Relaxed structures: B4PAs2Sb

In B4PAs2Sb, one As atom in 12 (site 1 of 2) was replaced by S or Te. All runs used one cell of 48 atoms, in which the atoms and the lattice relaxed.

B4PAs2Sb (Cm), relaxed in vdW-DF3-opt2 (Quantum ESPRESSO):
{"group": "Cm", "cell": {"a": 11.352, "b": 3.426, "c": 5.959, "beta": 99.89}, "sites": [["As", "2a", 0.0029, 0.5, 0.5082], ["As", "2a", 0.4965, 0.5, 0.9907], ["B", "2a", 0.0496, 0.5, 0.1836], ["B", "2a", 0.0731, 0, 0.6896], ["B", "2a", 0.3098, 0.5, 0.9099], ["B", "2a", 0.3174, 0, 0.4686], ["P", "2a", 0.2509, 0, 0.7478], ["Sb", "2a", 0.2499, 0.5, 0.2515]]}

B4PAs2Sb (Cm), relaxed in HSE06 (our DFT code):
{"group": "Cm", "cell": {"a": 11.286, "b": 3.406, "c": 5.923, "beta": 99.9}, "sites": [["As", "2a", 0.0028, 0.5, 0.5079], ["As", "2a", 0.4965, 0.5, 0.991], ["B", "2a", 0.0495, 0.5, 0.1836], ["B", "2a", 0.0723, 0, 0.6895], ["B", "2a", 0.3103, 0.5, 0.9109], ["B", "2a", 0.3177, 0, 0.4678], ["P", "2a", 0.251, 0, 0.7478], ["Sb", "2a", 0.2499, 0.5, 0.2516]]}

S substituting for As (site 1 of 2) in B4PAs2Sb (Cm), 1 in 12, relaxed in r2SCAN (our DFT code):
48
Lattice="-4.6196 5.1248 -5.8376 -4.6196 -5.1248 -5.8376 -6.6711 5.1248 5.8364" pbc="T T T"
As -9.761 1.719 -8.811
B -7.712 -1.712 -8.563
B -7.712 1.712 -8.563
Sb -7.178 0 -7.305
Sb -7.182 3.43 -7.298
B -10.636 1.701 -6.917
As -4.583 -1.713 -5.774
As -10.232 0 -5.79
As -4.583 1.713 -5.774
As -10.236 3.411 -5.787
S -15.867 5.125 -5.795
B -8.212 0 -5.315
B -8.215 3.415 -5.314
B -13.904 5.125 -5.332
P -7.712 -1.708 -4.368
P -7.712 1.708 -4.368
P -13.378 3.41 -4.372
P -7.702 5.125 -4.385
B -5.758 -1.705 -4.023
B -5.758 1.705 -4.023
B -11.415 3.423 -4.026
B -5.733 5.125 -4.032
As -5.165 0 -2.96
As -10.803 1.696 -2.963
As -5.141 3.406 -2.973
As -10.795 5.125 -2.975
B -8.754 -1.713 -2.737
B -3.113 0 -2.734
B -8.754 1.713 -2.737
B -8.735 5.125 -2.738
Sb -8.224 0 -1.481
Sb -2.562 1.695 -1.46
Sb -8.209 3.417 -1.471
Sb -8.209 6.832 -1.471
B -6.027 0 -1.058
B -6.016 3.424 -1.079
B -11.656 5.125 -1.084
B -11.648 1.677 -1.045
B -11.648 8.573 -1.045
As -5.616 1.714 0.051
B -3.595 1.71 0.524
B -9.239 3.421 0.524
B -9.239 6.829 0.524
P -8.758 1.715 1.466
P -8.742 5.125 1.471
B -6.795 1.702 1.812
B -6.787 5.125 1.808
As -6.183 3.429 2.875

S substituting for As (site 1 of 2) in B4PAs2Sb (Cm), 1 in 12, relaxed in PBEsol (our DFT code):
48
Lattice="-4.5996 5.1033 -5.8116 -4.5996 -5.1033 -5.8116 -6.6408 5.1033 5.8092" pbc="T T T"
As -9.718 1.711 -8.777
B -7.678 -1.706 -8.526
B -7.678 1.706 -8.526
Sb -7.146 0 -7.271
Sb -7.148 3.417 -7.262
B -10.586 1.692 -6.888
As -10.187 0 -5.763
As -10.191 3.394 -5.76
S -15.798 5.103 -5.767
As -4.564 -1.707 -5.746
As -4.564 1.707 -5.746
B -8.175 0 -5.288
B -8.178 3.4 -5.287
B -13.856 5.103 -5.306
P -7.677 -1.701 -4.351
P -7.677 1.701 -4.351
P -13.319 3.396 -4.357
P -7.662 5.103 -4.371
B -5.735 -1.697 -4.005
B -5.735 1.697 -4.005
B -11.368 3.407 -4.009
B -5.696 5.103 -4.036
As -5.118 3.392 -2.965
As -10.746 5.103 -2.966
As -5.147 0 -2.946
As -10.76 1.687 -2.949
B -8.719 -1.706 -2.729
B -3.103 0 -2.724
B -8.719 1.706 -2.729
B -8.694 5.103 -2.732
Sb -8.192 0 -1.473
Sb -2.549 1.686 -1.451
Sb -8.173 3.403 -1.464
Sb -8.173 6.804 -1.464
B -6.001 0 -1.05
B -5.986 3.411 -1.076
B -11.599 5.103 -1.08
B -11.59 1.655 -1.03
B -11.59 8.551 -1.03
As -5.592 1.709 0.052
B -3.578 1.703 0.525
B -9.196 3.407 0.524
B -9.196 6.8 0.524
P -8.719 1.707 1.455
P -8.703 5.103 1.462
B -6.768 1.696 1.803
B -6.759 5.103 1.798
As -6.16 3.416 2.862

S substituting for As (site 1 of 2) in B4PAs2Sb (Cm), 1 in 12, relaxed in vdW-DF3-opt2 (Quantum ESPRESSO):
48
Lattice="-4.6306 5.1384 -5.8527 -4.6306 -5.1384 -5.8527 -6.6863 5.1384 5.8509" pbc="T T T"
As -9.784 1.723 -8.838
B -7.725 -1.718 -8.587
B -7.725 1.718 -8.587
Sb -7.194 0 -7.324
Sb -7.196 3.44 -7.314
B -10.661 1.704 -6.937
As -4.595 -1.719 -5.787
As -10.257 0 -5.803
As -4.595 1.719 -5.787
As -10.261 3.418 -5.8
S -15.906 5.138 -5.808
B -8.227 0 -5.324
B -8.229 3.424 -5.323
B -13.941 5.138 -5.342
P -7.729 -1.713 -4.381
P -7.729 1.713 -4.381
P -13.41 3.419 -4.386
P -7.715 5.138 -4.4
B -5.744 5.138 -4.057
B -5.779 -1.709 -4.034
B -5.779 1.709 -4.034
B -11.45 3.432 -4.037
As -5.18 0 -2.968
As -10.832 1.699 -2.971
As -5.153 3.415 -2.986
As -10.82 5.138 -2.987
B -8.748 5.138 -2.75
B -8.772 -1.718 -2.747
B -3.117 0 -2.743
B -8.772 1.718 -2.747
Sb -8.247 0 -1.483
Sb -2.566 1.698 -1.462
Sb -8.229 3.426 -1.475
Sb -8.229 6.85 -1.475
B -6.044 0 -1.059
B -6.031 3.434 -1.084
B -11.683 5.138 -1.088
B -11.674 1.671 -1.041
B -11.674 8.606 -1.041
As -5.63 1.72 0.053
B -3.599 1.715 0.53
B -9.255 3.43 0.529
B -9.255 6.846 0.529
P -8.779 1.719 1.467
P -8.762 5.138 1.473
B -6.82 1.707 1.815
B -6.81 5.138 1.811
As -6.202 3.439 2.882

S substituting for As (site 1 of 2) in B4PAs2Sb (Cm), 1 in 12, relaxed in HSE06 (our DFT code):
48
Lattice="-4.598 5.105 -5.8224 -4.598 -5.105 -5.8224 -6.6458 5.105 5.8257" pbc="T T T"
As -9.716 1.712 -8.786
B -7.675 -1.706 -8.54
B -7.675 1.706 -8.54
Sb -7.146 0 -7.285
Sb -7.149 3.418 -7.276
B -10.588 1.694 -6.897
As -4.563 -1.707 -5.757
As -10.189 0 -5.771
As -4.563 1.707 -5.757
As -10.193 3.398 -5.768
S -15.802 5.105 -5.774
B -8.175 0 -5.3
B -8.177 3.402 -5.3
B -13.85 5.105 -5.316
P -7.678 -1.702 -4.356
P -7.678 1.702 -4.356
P -13.322 3.398 -4.358
P -7.665 5.105 -4.373
B -5.731 -1.698 -4.012
B -5.731 1.698 -4.012
B -11.365 3.41 -4.012
B -5.697 5.105 -4.028
As -5.144 0 -2.951
As -10.759 1.689 -2.95
As -5.118 3.393 -2.964
As -10.749 5.105 -2.963
B -8.717 -1.706 -2.728
B -3.1 0 -2.726
B -8.717 1.706 -2.728
B -8.695 5.105 -2.73
Sb -8.193 0 -1.474
Sb -2.551 1.687 -1.454
Sb -8.176 3.404 -1.464
Sb -8.176 6.806 -1.464
B -6.004 0 -1.053
B -5.99 3.411 -1.075
B -11.606 5.105 -1.075
B -11.597 1.662 -1.034
B -11.597 8.548 -1.034
As -5.595 1.707 0.055
B -3.579 1.703 0.523
B -9.2 3.408 0.525
B -9.2 6.802 0.525
P -8.724 1.707 1.465
P -8.707 5.105 1.47
B -6.767 1.695 1.81
B -6.757 5.105 1.806
As -6.161 3.416 2.872

Te substituting for As (site 1 of 2) in B4PAs2Sb (Cm), 1 in 12, relaxed in r2SCAN (our DFT code):
48
Lattice="-4.649 5.1567 -5.8733 -4.649 -5.1567 -5.8733 -6.7105 5.1567 5.8696" pbc="T T T"
Te -9.274 0 -11.701
As -9.85 1.734 -8.831
B -7.785 -1.703 -8.631
B -7.785 1.703 -8.631
Sb -7.261 3.423 -7.367
Sb -7.235 0 -7.347
B -10.706 1.724 -6.934
As -4.616 -1.691 -5.818
As -10.295 0 -5.821
As -4.616 1.691 -5.818
As -10.294 3.444 -5.825
B -8.268 0 -5.344
B -8.265 3.434 -5.342
B -13.802 5.157 -5.329
P -7.761 -1.717 -4.393
P -7.761 1.717 -4.393
P -13.419 3.424 -4.385
P -7.798 5.157 -4.377
B -11.458 3.444 -4.055
B -5.797 -1.719 -4.05
B -5.797 1.719 -4.05
B -5.879 5.157 -3.917
As -5.178 0 -2.992
As -10.853 1.731 -3.018
As -5.201 3.423 -2.958
As -10.874 5.157 -2.979
B -3.115 0 -2.757
B -8.798 -1.723 -2.748
B -8.798 1.723 -2.748
B -8.824 5.157 -2.735
Sb -8.22 0 -1.505
Sb -2.612 1.733 -1.493
Sb -8.26 3.439 -1.478
Sb -8.26 6.875 -1.478
B -11.764 1.846 -1.164
B -11.764 8.467 -1.164
B -6.027 0 -1.087
B -6.057 3.433 -1.061
B -11.741 5.157 -1.081
As -5.645 1.713 0.048
B -3.616 1.722 0.531
B -9.292 3.438 0.522
B -9.292 6.876 0.522
P -8.77 1.732 1.488
P -8.786 5.157 1.474
B -6.809 1.712 1.818
B -6.823 5.157 1.819
As -6.204 3.426 2.855

Te substituting for As (site 1 of 2) in B4PAs2Sb (Cm), 1 in 12, relaxed in PBEsol (our DFT code):
48
Lattice="-4.6288 5.1353 -5.8482 -4.6288 -5.1353 -5.8482 -6.6816 5.1353 5.8447" pbc="T T T"
Te -9.234 0 -11.648
As -9.809 1.728 -8.795
B -7.752 -1.696 -8.597
B -7.752 1.696 -8.597
Sb -7.203 0 -7.313
Sb -7.23 3.41 -7.333
B -10.657 1.717 -6.903
As -4.596 -1.684 -5.79
As -10.251 0 -5.794
As -4.596 1.684 -5.79
As -10.25 3.43 -5.798
B -8.231 0 -5.317
B -8.228 3.42 -5.316
B -13.742 5.135 -5.303
P -7.726 -1.71 -4.377
P -7.726 1.71 -4.377
P -13.359 3.409 -4.368
P -7.764 5.135 -4.362
B -5.773 -1.712 -4.034
B -5.773 1.712 -4.034
B -11.41 3.43 -4.039
B -5.854 5.135 -3.903
As -5.157 0 -2.981
As -10.807 1.722 -3.008
As -10.83 5.135 -2.967
As -5.18 3.408 -2.947
B -8.762 -1.716 -2.739
B -3.104 0 -2.749
B -8.762 1.716 -2.739
B -8.788 5.135 -2.727
Sb -8.185 0 -1.498
Sb -2.602 1.725 -1.485
Sb -8.224 3.424 -1.47
Sb -8.224 6.846 -1.47
B -11.71 1.836 -1.157
B -11.71 8.434 -1.157
B -5.998 0 -1.081
B -6.028 3.418 -1.055
B -11.687 5.135 -1.075
As -5.621 1.705 0.05
B -3.599 1.715 0.533
B -9.251 3.424 0.524
B -9.251 6.847 0.524
P -8.731 1.727 1.48
P -8.746 5.135 1.465
B -6.782 1.705 1.809
B -6.794 5.135 1.81
As -6.178 3.413 2.841

Te substituting for As (site 1 of 2) in B4PAs2Sb (Cm), 1 in 12, relaxed in vdW-DF3-opt2 (Quantum ESPRESSO):
48
Lattice="-4.6611 5.1711 -5.8901 -4.6611 -5.1711 -5.8901 -6.7276 5.1711 5.886" pbc="T T T"
Te -9.299 0 -11.733
As -9.877 1.739 -8.859
B -7.8 -1.708 -8.658
B -7.8 1.708 -8.658
Sb -7.254 0 -7.367
Sb -7.28 3.434 -7.386
B -10.735 1.729 -6.954
As -4.628 -1.695 -5.831
As -10.322 0 -5.836
As -4.628 1.695 -5.831
As -10.321 3.454 -5.84
B -8.285 0 -5.354
B -8.282 3.444 -5.352
B -13.831 5.171 -5.339
P -7.779 -1.722 -4.408
P -7.779 1.722 -4.408
P -13.452 3.433 -4.398
P -7.818 5.171 -4.392
B -5.819 -1.724 -4.063
B -5.819 1.724 -4.063
B -11.494 3.454 -4.068
B -5.903 5.171 -3.929
As -5.193 0 -3.003
As -10.882 1.735 -3.03
As -5.216 3.432 -2.969
As -10.905 5.171 -2.989
B -8.816 -1.728 -2.759
B -3.119 0 -2.769
B -8.816 1.728 -2.759
B -8.844 5.171 -2.746
Sb -8.242 0 -1.508
Sb -2.619 1.737 -1.496
Sb -8.281 3.448 -1.481
Sb -8.281 6.894 -1.481
B -11.796 1.853 -1.169
B -11.796 8.489 -1.169
B -6.043 0 -1.091
B -6.074 3.442 -1.064
B -11.772 5.171 -1.084
As -5.66 1.717 0.05
B -3.621 1.727 0.538
B -9.311 3.447 0.528
B -9.311 6.895 0.528
P -8.791 1.738 1.492
P -8.807 5.171 1.476
B -6.833 1.717 1.822
B -6.847 5.171 1.822
As -6.22 3.436 2.86

Te substituting for As (site 1 of 2) in B4PAs2Sb (Cm), 1 in 12, relaxed in HSE06 (our DFT code):
48
Lattice="-4.6298 5.1323 -5.8633 -4.6298 -5.1323 -5.8633 -6.6843 5.1323 5.8608" pbc="T T T"
Te -9.24 0 -11.678
As -9.81 1.726 -8.815
B -7.752 -1.695 -8.617
B -7.752 1.695 -8.617
Sb -7.232 3.408 -7.353
Sb -7.206 0 -7.333
B -10.662 1.716 -6.922
As -4.599 -1.684 -5.806
As -10.255 0 -5.809
As -4.599 1.684 -5.806
As -10.254 3.428 -5.812
B -8.233 0 -5.335
B -8.23 3.418 -5.334
B -13.752 5.132 -5.323
P -7.729 -1.709 -4.386
P -7.729 1.709 -4.386
P -13.365 3.409 -4.377
P -7.765 5.132 -4.37
B -5.771 -1.711 -4.044
B -5.771 1.711 -4.044
B -11.41 3.429 -4.048
B -5.851 5.132 -3.911
As -5.158 0 -2.986
As -10.809 1.721 -3.011
As -5.18 3.406 -2.951
As -10.831 5.132 -2.972
B -3.103 0 -2.754
B -8.763 -1.715 -2.743
B -8.763 1.715 -2.743
B -8.788 5.132 -2.73
Sb -8.19 0 -1.501
Sb -2.602 1.724 -1.489
Sb -8.227 3.422 -1.474
Sb -8.227 6.842 -1.474
B -11.716 1.831 -1.159
B -11.716 8.433 -1.159
B -6.004 0 -1.085
B -6.033 3.416 -1.059
B -11.693 5.132 -1.078
As -5.624 1.704 0.051
B -3.6 1.714 0.529
B -9.255 3.421 0.519
B -9.255 6.843 0.519
P -8.735 1.724 1.486
P -8.75 5.132 1.471
B -6.78 1.704 1.815
B -6.793 5.132 1.815
As -6.179 3.411 2.852
